Relaxed structures: LaRh6In5

Films of LaRh6In5 with (010) faces were cut to different thicknesses. Each has the bulk's composition, and bare surfaces. Indices refer to the conventional cell of the ordered crystal (Cmmm). On the cubic axes of the simpler crystal in which In and La aren't told apart, (010) is of the type {110}. The in-plane lattice was held at the bulk's, and all atoms relaxed.

The (010) surface of LaRh6In5 (Cmmm), 6.8 Å film, relaxed in r2SCAN:
12
Lattice="6.7507 0 0 0 4.5434 0 0 0 17.6465" pbc="T T F"
In 0 0 6.344
In 3.375 0 6.42
Rh 1.778 2.272 6.634
Rh 4.972 2.272 6.634
Rh 1.807 0 8.823
Rh 4.943 0 8.823
La 0 2.272 8.823
In 3.375 2.272 8.823
Rh 1.778 2.272 11.012
Rh 4.972 2.272 11.012
In 3.375 0 11.227
In 0 0 11.302

The (010) surface of LaRh6In5 (Cmmm), 6.8 Å film, relaxed in PBEsol:
12
Lattice="6.7081 0 0 0 4.5133 0 0 0 17.6465" pbc="T T F"
In 0 0 6.372
In 3.354 0 6.428
Rh 1.758 2.257 6.658
Rh 4.95 2.257 6.658
Rh 1.784 0 8.823
Rh 4.924 0 8.823
La 0 2.257 8.823
In 3.354 2.257 8.823
Rh 1.758 2.257 10.988
Rh 4.95 2.257 10.988
In 3.354 0 11.219
In 0 0 11.274

The (010) surface of LaRh6In5 (Cmmm), 13.6 Å film, relaxed in r2SCAN:
24
Lattice="6.7507 0 0 0 4.5434 0 0 0 24.4329" pbc="T T F"
In 0 0 6.287
In 3.375 0 6.348
Rh 1.82 2.272 6.6
Rh 4.931 2.272 6.6
La 0 2.272 8.72
Rh 1.82 0 8.837
Rh 4.93 0 8.837
In 3.375 2.272 8.833
In 0 0 11.103
In 3.375 0 11.086
Rh 1.735 2.272 11.15
Rh 5.016 2.272 11.15
Rh 1.735 0 13.283
Rh 5.016 0 13.283
In 0 2.272 13.33
In 3.375 2.272 13.347
In 3.375 0 15.6
Rh 1.82 2.272 15.596
Rh 4.93 2.272 15.596
La 0 0 15.712
Rh 1.82 0 17.833
Rh 4.931 0 17.833
In 0 2.272 18.145
In 3.375 2.272 18.085

The (010) surface of LaRh6In5 (Cmmm), 13.6 Å film, relaxed in PBEsol:
24
Lattice="6.7081 0 0 0 4.5133 0 0 0 24.4329" pbc="T T F"
In 0 0 6.347
In 3.354 0 6.378
Rh 1.802 2.257 6.653
Rh 4.906 2.257 6.653
La 0 2.257 8.752
Rh 1.799 0 8.85
Rh 4.909 0 8.85
In 3.354 2.257 8.865
In 0 0 11.098
In 3.354 0 11.091
Rh 1.716 2.257 11.157
Rh 4.992 2.257 11.157
Rh 1.716 0 13.276
Rh 4.992 0 13.276
In 0 2.257 13.335
In 3.354 2.257 13.342
In 3.354 0 15.568
Rh 1.799 2.257 15.583
Rh 4.909 2.257 15.583
La 0 0 15.681
Rh 1.802 0 17.78
Rh 4.906 0 17.78
In 0 2.257 18.086
In 3.354 2.257 18.055

The (010) surface of LaRh6In5 (Cmmm), 20.4 Å film, relaxed in r2SCAN:
36
Lattice="6.7507 0 0 0 4.5434 0 0 0 31.2194" pbc="T T F"
In 0 0 6.264
In 3.375 0 6.303
Rh 1.826 2.272 6.574
Rh 4.925 2.272 6.574
La 0 2.272 8.692
Rh 1.817 0 8.809
Rh 4.934 0 8.809
In 3.375 2.272 8.803
In 0 0 11.076
In 3.375 0 11.053
Rh 1.746 2.272 11.133
Rh 5.004 2.272 11.133
Rh 1.748 0 13.274
Rh 5.003 0 13.274
In 0 2.272 13.273
In 3.375 2.272 13.336
La 0 0 15.61
In 3.375 0 15.61
Rh 1.822 2.272 15.61
Rh 4.929 2.272 15.61
Rh 1.748 0 17.945
Rh 5.003 0 17.945
In 0 2.272 17.947
In 3.375 2.272 17.884
In 0 0 20.144
Rh 1.746 2.272 20.086
Rh 5.004 2.272 20.086
In 3.375 0 20.166
Rh 1.817 0 22.41
Rh 4.934 0 22.41
In 3.375 2.272 22.416
La 0 2.272 22.528
Rh 1.826 2.272 24.645
Rh 4.925 2.272 24.645
In 3.375 0 24.916
In 0 0 24.956

The (010) surface of LaRh6In5 (Cmmm), 20.4 Å film, relaxed in PBEsol:
36
Lattice="6.7081 0 0 0 4.5133 0 0 0 31.2194" pbc="T T F"
In 0 0 6.346
In 3.354 0 6.358
Rh 1.81 2.257 6.651
Rh 4.898 2.257 6.651
La 0 2.257 8.746
Rh 1.795 0 8.847
Rh 4.913 0 8.847
In 3.354 2.257 8.863
In 0 0 11.096
In 3.354 0 11.083
Rh 1.726 2.257 11.165
Rh 4.982 2.257 11.165
Rh 1.73 0 13.293
Rh 4.978 0 13.293
In 0 2.257 13.305
In 3.354 2.257 13.351
La 0 0 15.61
In 3.354 0 15.61
Rh 1.801 2.257 15.61
Rh 4.907 2.257 15.61
Rh 1.73 0 17.926
Rh 4.978 0 17.926
In 0 2.257 17.915
In 3.354 2.257 17.869
In 0 0 20.123
In 3.354 0 20.136
Rh 1.726 2.257 20.054
Rh 4.982 2.257 20.054
Rh 1.795 0 22.373
Rh 4.913 0 22.373
In 3.354 2.257 22.356
La 0 2.257 22.474
Rh 1.81 2.257 24.568
Rh 4.898 2.257 24.568
In 0 0 24.874
In 3.354 0 24.861
